WNbCu3Al3 (P4mm)

This crystal was modelled from TaNbCu3Al3 (P4mm; itself made from TaNbAl6 by substitution) by replacing Ta by W.

Method
The DFT code relaxed the cell in r2SCAN, with the DFT code's soft PAW datasets, plane waves to 500 eV, Gaussian smearing of 0.1 eV. A copy was also relaxed with the hybrid HSE06.

Computing times, on virtual CPUs of a shared AMD EPYC server
Method | k-points | One run
r2SCAN | 10×10×5 | 86 s on 1 CPU
r2SCAN+rVV10+SOC | 10×10×5 | 2.1 min on 2 CPUs
HSE06 | 8×8×4 | 90 s on 4 CPUs
One run is the wall time to compute the 8-atom cell from scratch, at fixed geometry with those k-points, plus any analysis of its bands, orbitals and charges, which differs between methods.

The resistivity is only the part that phonons cause in a perfect, ordered crystal, by the Boltzmann equation with harmonic phonons and no thermal expansion. In tests, half of 74 compounds measured 1.1 to 2 times r2SCAN's value, or 1.2 to 2.1 times PBEsol's, in part from their defects. A quarter measured more, carbides often several times as much, and a few about a third less than was computed. Spin-orbit coupling is left out, and can matter with W: in tests with Ta, W, Re, Ir and Pt, leaving it out put the resistivity 4 to 36% low. With a mean free path under about 3 nm a real metal's resistivity begins to saturate. That is left out, and may be why PBEsol puts titanium's and vanadium's about 25% high. Vanadium's is 60% high in r2SCAN, which makes its coupling too strong. The mean over directions is the inverse of the mean conductivity, and is near a polycrystal's value. HSE06 tends to make a metal's bands too wide and its moments too large, so a GGA is often nearer to measurement.

Structure
The crystal is tetragonal (P4mm). Its primitive cell in extended XYZ format, in Å:
8
Lattice="3.7786 0 0 0 3.7786 0 0 0 7.9705" pbc="T T T"
Al 0 0 4.205
Al 0 1.889 1.994
Al 1.889 0 1.994
Cu 1.889 1.889 7.686
Cu 1.889 0 5.991
Cu 0 1.889 5.991
Nb 0 0 7.89
W 1.889 1.889 4.101

Properties
Property | Method and value
Formation energy (eV/atom) | r2SCAN gives 0.024, HSE06 gives 0.064
Volume per atom (Å³) | r2SCAN gives 14.23, HSE06 gives 14.34
Resistivity from phonons at 300 K (mean over directions), in μΩ cm | r2SCAN gives 58.3

It has no band gap in r2SCAN. It has none in HSE06 either.

Stability
At 0 K, r2SCAN finds no imaginary vibration in a supercell of 256 atoms. In r2SCAN it is unstable against its elements.